Relaxed structures: Ge2ZrF8

A uniaxial stress strained Ge2ZrF8 along [010]. Positive strain is tensile. Indices refer to the conventional cell of the ordered crystal (C2/m). The atoms and the rest of the lattice relaxed, so that the only stress is the imposed one.

Ge2ZrF8 (C2/m), relaxed in r2SCAN+rVV10 (VASP):
{"group": "C2/m", "cell": {"a": 9.162, "b": 7.249, "c": 5.061, "beta": 104.3}, "sites": [["F", "4i", 0.1148, 0.5, 0.9137], ["F", "4i", 0.1321, 0, 0.7304], ["F", "8j", 0.1293, 0.1983, 0.2206], ["Ge", "4i", 0.1408, 0.5, 0.2898], ["Zr", "2a", 0, 0, 0]]}

Ge2ZrF8 (C2/m), -0.5% uniaxial strain along [010], relaxed in r2SCAN+rVV10 (VASP):
{"group": "C2/m", "cell": {"a": 9.16, "b": 7.213, "c": 5.07, "beta": 104.19}, "sites": [["F", "4i", 0.1149, 0.5, 0.9143], ["F", "4i", 0.132, 0, 0.7304], ["F", "8j", 0.1298, 0.1984, 0.2207], ["Ge", "4i", 0.1405, 0.5, 0.2899], ["Zr", "2a", 0, 0, 0]]}

Ge2ZrF8 (C2/m), -0.5% uniaxial strain along [010], relaxed in rev-vdW-DF2 (Quantum ESPRESSO):
{"group": "C2/m", "cell": {"a": 9.572, "b": 7.323, "c": 5.125, "beta": 106.08}, "sites": [["F", "4i", 0.1049, 0.5, 0.8935], ["F", "4i", 0.1309, 0, 0.7482], ["F", "8j", 0.1264, 0.1958, 0.2266], ["Ge", "4i", 0.1459, 0.5, 0.277], ["Zr", "2a", 0, 0, 0]]}

Ge2ZrF8 (C2/m), +0.5% uniaxial strain along [010], relaxed in r2SCAN+rVV10 (VASP):
{"group": "C2/m", "cell": {"a": 9.179, "b": 7.285, "c": 5.054, "beta": 104.53}, "sites": [["F", "4i", 0.1144, 0.5, 0.9127], ["F", "4i", 0.1318, 0, 0.7305], ["F", "8j", 0.129, 0.1982, 0.2206], ["Ge", "4i", 0.1419, 0.5, 0.2894], ["Zr", "2a", 0, 0, 0]]}

Ge2ZrF8 (C2/m), +0.5% uniaxial strain along [010], relaxed in rev-vdW-DF2 (Quantum ESPRESSO):
{"group": "C2/m", "cell": {"a": 9.583, "b": 7.397, "c": 5.107, "beta": 106.38}, "sites": [["F", "4i", 0.1043, 0.5, 0.8917], ["F", "4i", 0.131, 0, 0.7484], ["F", "8j", 0.1258, 0.1955, 0.2268], ["Ge", "4i", 0.1467, 0.5, 0.2768], ["Zr", "2a", 0, 0, 0]]}

Ge2ZrF8 (C2/m), +1% uniaxial strain along [010], relaxed in r2SCAN+rVV10 (VASP):
{"group": "C2/m", "cell": {"a": 9.184, "b": 7.322, "c": 5.046, "beta": 104.67}, "sites": [["F", "4i", 0.1142, 0.5, 0.912], ["F", "4i", 0.1318, 0, 0.7305], ["F", "8j", 0.1287, 0.198, 0.2206], ["Ge", "4i", 0.1424, 0.5, 0.2894], ["Zr", "2a", 0, 0, 0]]}

Ge2ZrF8 (C2/m), +1% uniaxial strain along [010], relaxed in rev-vdW-DF2 (Quantum ESPRESSO):
{"group": "C2/m", "cell": {"a": 9.588, "b": 7.433, "c": 5.098, "beta": 106.52}, "sites": [["F", "4i", 0.104, 0.5, 0.8909], ["F", "4i", 0.1311, 0, 0.7485], ["F", "8j", 0.1255, 0.1953, 0.2269], ["Ge", "4i", 0.1472, 0.5, 0.2767], ["Zr", "2a", 0, 0, 0]]}

Ge2ZrF8 (C2/m), +1% uniaxial strain along [010], other dimensions held, relaxed in r2SCAN+rVV10 (VASP):
{"group": "C2/m", "cell": {"a": 9.162, "b": 7.322, "c": 5.061, "beta": 104.31}, "sites": [["F", "4i", 0.1151, 0.5, 0.9132], ["F", "4i", 0.1323, 0, 0.7302], ["F", "8j", 0.1282, 0.198, 0.2196], ["Ge", "4i", 0.1416, 0.5, 0.2886], ["Zr", "2a", 0, 0, 0]]}

Ge2ZrF8 (C2/m), +1% uniaxial strain along [010], other dimensions held, relaxed in rev-vdW-DF2 (Quantum ESPRESSO):
{"group": "C2/m", "cell": {"a": 9.578, "b": 7.433, "c": 5.117, "beta": 106.25}, "sites": [["F", "4i", 0.1046, 0.5, 0.8921], ["F", "4i", 0.1315, 0, 0.7488], ["F", "8j", 0.1251, 0.1953, 0.2258], ["Ge", "4i", 0.1466, 0.5, 0.2756], ["Zr", "2a", 0, 0, 0]]}
